Pb2CuZnO4 (P4/mmm)

Pb2CuZnO4 was derived from Pb2CuHgO4 (P4/mmm; itself made from HgBa2CuO4 by substitution) by replacing Hg by Zn.

We optimised the atoms and lattice with plane-wave PBE, keeping the symmetry. For comparison we relaxed it with the machine-learned potential MACE-MPA-0 and r2SCAN.

Computing times, on virtual CPUs of a shared Intel Xeon (Granite Rapids) server
Method | k-points | One run
PBE | 10×10×4 | 2 min on 1 CPU
r2SCAN | 10×10×4 | 86 s on 1 CPU
MACE-MPA-0 | n/a | 1.1 s on 1 CPU
One run is the wall time to compute the 8-atom cell from scratch, at fixed geometry with those k-points, plus any analysis of its bands, orbitals and charges, which differs between methods.

A machine-learned potential finds that this structure, once disturbed, distorts and gains at least 120 meV per atom. The density of states is a broadened average over interpolated bands, and can be 20% or more from the value at the Fermi level itself.

Method | Formation energy (eV/atom) | Volume per atom (Å³) | Density of states at E_F (states/eV per atom)
PBE | −0.839 | 16.48 | 0.10
MACE-MPA-0 | −0.985 | 16.29 | n/a
r2SCAN | −0.971 | 15.77 | 0.10

It has no band gap in PBE, and the states at the Fermi level are mainly Cu d and O p.

At 0 K, PBE finds a vibration that is very soft or unstable.

The crystal is tetragonal (P4/mmm). Its primitive cell in extended XYZ format, in Å:
8
Lattice="3.8611 0 0 0 3.8611 0 0 0 8.845" pbc="T T T"
O 0 0 7.075
O 0 0 1.77
O 0 1.931 4.423
O 1.931 0 4.423
Cu 0 0 4.423
Zn 0 0 0
Pb 1.931 1.931 6.197
Pb 1.931 1.931 2.648